Relaxed structures: SnGeSb4Te8

A uniaxial stress strained a sheet of SnGeSb4Te8 along a shortest lattice vector. Positive strain is tensile. The atoms and the rest of the lattice relaxed, so that the only stress is the imposed one.

A sheet of SnGeSb4Te8, relaxed in PBE (GPAW):
14
Lattice="4.3218 0 0 0 7.5089 0 0 0 23.9965" pbc="T T F"
Te 0 0.021 6.526
Te 2.161 3.71 6.489
Sb 2.161 1.259 8.197
Sb 0 4.983 8.166
Te 0 2.58 10.225
Te 2.161 6.176 10.161
Sn 0 0 11.998
Ge 2.161 3.754 11.998
Te 2.161 1.333 13.835
Te 0 4.929 13.772
Sb 0 2.526 15.831
Sb 2.161 6.25 15.799
Te 2.161 3.799 17.508
Te 0 7.488 17.47

A sheet of SnGeSb4Te8, -1% uniaxial strain along a shortest lattice vector, relaxed in PBE (GPAW):
14
Lattice="4.2788 0 0 0 7.5252 0 0 0 23.9965" pbc="T T F"
Te 2.139 3.686 6.469
Te 0 7.514 6.507
Sb 2.139 1.236 8.185
Sb 0 4.968 8.153
Te 0 2.576 10.219
Te 2.139 6.18 10.155
Sn 0 0 11.998
Ge 2.139 3.763 11.998
Te 2.139 1.346 13.842
Te 0 4.949 13.777
Sb 0 2.557 15.844
Sb 2.139 6.289 15.811
Te 0 0.011 17.49
Te 2.139 3.839 17.528

A sheet of SnGeSb4Te8, +1% uniaxial strain along a shortest lattice vector, relaxed in PBE (GPAW):
14
Lattice="4.3653 0 0 0 7.4917 0 0 0 23.9965" pbc="T T F"
Te 0 0.053 6.546
Te 2.183 3.733 6.508
Sb 2.183 1.282 8.209
Sb 0 4.997 8.179
Te 0 2.584 10.23
Te 2.183 6.171 10.168
Sn 0 0 11.998
Ge 2.183 3.746 11.998
Te 2.183 1.321 13.829
Te 0 4.908 13.767
Sb 0 2.494 15.818
Sb 2.183 6.21 15.788
Te 2.183 3.758 17.488
Te 0 7.439 17.451

A sheet of SnGeSb4Te8, +2% uniaxial strain along a shortest lattice vector, relaxed in PBE (GPAW):
14
Lattice="4.4085 0 0 0 7.4744 0 0 0 23.9965" pbc="T T F"
Te 2.204 3.756 6.527
Te 0 0.084 6.564
Sb 2.204 1.304 8.22
Sb 0 5.011 8.191
Te 0 2.587 10.234
Te 2.204 6.166 10.174
Sn 0 0 11.998
Ge 2.204 3.737 11.998
Te 2.204 1.308 13.823
Te 0 4.887 13.762
Sb 0 2.464 15.806
Sb 2.204 6.171 15.776
Te 0 7.391 17.432
Te 2.204 3.718 17.469

A sheet of SnGeSb4Te8, +2% uniaxial strain along a shortest lattice vector, other dimensions held, relaxed in PBE (GPAW):
14
Lattice="4.4085 0 0 0 7.5089 0 0 0 23.9965" pbc="T T F"
Te 2.204 3.761 6.54
Te 0 0.073 6.576
Sb 2.204 1.301 8.226
Sb 0 5.024 8.2
Te 0 2.596 10.238
Te 2.204 6.19 10.178
Sn 0 0 11.998
Ge 2.204 3.754 11.998
Te 2.204 1.319 13.819
Te 0 4.913 13.759
Sb 0 2.485 15.796
Sb 2.204 6.208 15.77
Te 0 7.436 17.421
Te 2.204 3.748 17.457
